Computed properties of PdAuGa2 (P4/mmm)

PdAuGa2 was derived from PdCuGa2 (P4/mmm) by replacing Cu by Au.

Method
Structure relaxed by r2SCAN in our DFT code. Relaxed separately: the hybrid HSE06 (our DFT code) and PBEsol (VASP).

Computing times, on virtual CPUs of a shared Intel Xeon server
Method | k-points | One run
r2SCAN (our DFT code) | 12×12×7 | 2 min on 1 CPU
r2SCAN (VASP) | 12×12×7 | not given
PBEsol (VASP) | 12×12×7 | not given
r2SCAN+SOC (our DFT code) | 12×12×7 | 3.3 min on 2 CPUs
mBEEF (VASP) | 12×12×7 | not given
HSE03 (our DFT code) | 10×10×6 | 3.4 min on 4 CPUs
HSE06 (our DFT code) | 10×10×6 | 2.9 min on 4 CPUs
RPA@r2SCAN (VASP) | n/a | not given
One run is the wall time to compute the 4-atom cell from scratch, at fixed geometry with those k-points, plus any analysis of its bands, orbitals and charges, which differs between methods. The RPA's time for a cell covers about twenty starts of its program, on the primitive cell and several k-meshes, which count as one run.

A machine-learned potential finds that this structure, once disturbed, distorts and gains at least 44 meV per atom. HSE06 tends to make a metal's bands too wide and its moments too large, so a GGA is often nearer to measurement. The density of states is a broadened average over interpolated bands, and can be 20% or more from the value at the Fermi level itself.

Structure
data_PdAuGa2
_symmetry_space_group_name_H-M 'P4/mmm'
_symmetry_Int_Tables_number 123
_cell_length_a 3.158
_cell_length_b 3.158
_cell_length_c 6.29
_cell_angle_alpha 90
_cell_angle_beta 90
_cell_angle_gamma 90
loop_
_atom_site_label
_atom_site_fract_x
_atom_site_fract_y
_atom_site_fract_z
Au1 0 0 0.5
Ga1 0.5 0.5 0.2339
Pd1 0 0 0

Properties
Property | r2SCAN | HSE06 | PBEsol
Formation energy (eV/atom) | −0.281 | −0.403 | −0.343
Volume per atom (Å³) | 15.68 | 15.73 | 15.45
Bulk modulus (GPa) | n/a | 125 | n/a
Density of states at E_F (states/eV per atom) | 0.26 | 0.23 | 0.27
Shear modulus (GPa) | n/a | 17 | n/a
Debye temperature from elasticity (K) | n/a | 161 | n/a

It has no band gap in r2SCAN. It has none in HSE03 or HSE06 either.

Stability
At 0 K, PBEsol finds no imaginary vibration at the zone centre, though the machine-learned potential SevenNet-l3i5 finds it unstable against strain. The RPA's numerical error is about 5 meV per atom in a crystal with a clear gap and 15 in one without, or at times three times that, so it doesn't resolve smaller differences. In RPA@r2SCAN (VASP), at the r2SCAN geometry, this crystal's formation energy from the elements is −0.316 eV/atom.